AgTiSSe (P3m1)

AgTiSSe was built from LiTiSSe (P3m1; itself made from LiTiS2 by substitution) by replacing Li by Ag.

How was it computed?
Quantum ESPRESSO relaxed the cell in PBEsol, with GBRV 1.5 ultrasoft PBEsol pseudopotentials, cutoffs of 50 Ry for the orbitals and 400 Ry for the density, and Gaussian smearing of 0.1 eV. A copy was also relaxed with the machine-learned potential MACE-MPA-0.

Computing times, on virtual CPUs of a shared server
Method | k-points | One run
PBEsol (Quantum ESPRESSO) | 12×12×6 | 1.6 min on 6 CPUs
r2SCAN (VASP) | 12×12×6 | not given
MACE-MPA-0 | n/a | under 1 s on 1 CPU
One run is the wall time to compute the 4-atom cell from scratch, at fixed geometry with those k-points, plus any analysis of its bands, orbitals and charges, which differs between methods.

The density of states is a broadened average over interpolated bands, and can be 20% or more from the value at the Fermi level itself. The formation energy's elemental references include the S8 molecule. The Fermi velocity is from interpolated bands, which at times puts it 10 to 20% too low.

What does the calculation predict?
Formation energy (eV/atom): PBEsol gives −0.819, MACE-MPA-0 gives −0.776
Volume per atom (Å³): PBEsol gives 17.86, MACE-MPA-0 gives 18.87
Density of states at E_F (states/eV per atom): PBEsol gives 0.67
Mean Fermi velocity (10⁵ m/s): PBEsol gives 3.0

It has no band gap in PBEsol, and the states at the Fermi level are mainly Ti d.

What is known of its stability?
At 0 K, MACE-MPA-0 finds almost no stiffness against one strain.

Where are the atoms?
The crystal is trigonal (P3m1). Its primitive cell in fractional coordinates:
a, b, c = 3.534, 3.534, 6.606 Å; α, β, γ = 90°, 90°, 120°
Ag 0 0 0.5146
S 0.6667 0.3333 0.7778
Ti 0 0 0.984
Se 0.3333 0.6667 0.2236